Crystal record: In2Os2O7 (Fd-3m)

This crystal was derived from Bi2Os2O7 (Fd-3m) by replacing Bi by In.

Method
We optimised the atoms and lattice with plane-wave r2SCAN in VASP, keeping the symmetry. For comparison we relaxed it with PBEsol (VASP) and the machine-learned potential SevenNet-0.

Computing times, on virtual CPUs of a shared Intel Xeon server
Method | k-points | One run
r2SCAN (VASP) | 6×6×6 | 6.2 min on 16 CPUs
PBEsol (VASP) | 6×6×6 | 4.3 min on 8 CPUs
SCAN (VASP) | 6×6×6 | 32 min on 8 CPUs
HSE06 (VASP) | 3×3×3 | 54 min on 16 CPUs
SevenNet-0 | n/a | under 1 s on 1 CPU
One run is the wall time to compute the 22-atom cell from scratch, at fixed geometry with those k-points, plus any analysis of its bands, orbitals and charges, which differs between methods.

A machine-learned potential finds that this structure, once disturbed, distorts and gains at least 7 meV per atom. r2SCAN tends to overstate a metal's moments. r2SCAN often misses the gap of magnetic compounds like this one. The density of states is a broadened average over interpolated bands, and can be 20% or more from the value at the Fermi level itself. Bulk In2Os2O7 was computed with parallel spins. At its relaxed geometry under PBEsol, one antiparallel start ends within 15 meV per magnetic atom, so the true order is left open. That test may not hold for r2SCAN, which finds much larger moments.

Properties
Formation energy (eV/atom): r2SCAN gives −1.355, SevenNet-0 gives −1.195
Spin moment per atom (μB): r2SCAN gives 0.36, PBEsol gives 0.15
Volume per atom (Å³): r2SCAN gives 11.59, SevenNet-0 gives 11.92
Bulk modulus (GPa): SevenNet-0 gives 178
Density of states within 0.4 eV of E_F (states/eV per atom): r2SCAN gives 0.25, PBEsol gives 0.70

It has no band gap in r2SCAN, and the states at the Fermi level are mainly Os d.

Stability
At 0 K, SevenNet-0 finds no imaginary vibration at the zone centre.

Structure
Cubic, Fd-3m (No. 227, origin choice 1), with a = 10.067 Å
O 48f (0, 0, 0.2154), 8b (0, 0, 1/2)
Os 16c (0.1250, 0.1250, 0.1250)
In 16d (0.1250, 0.1250, 0.6250)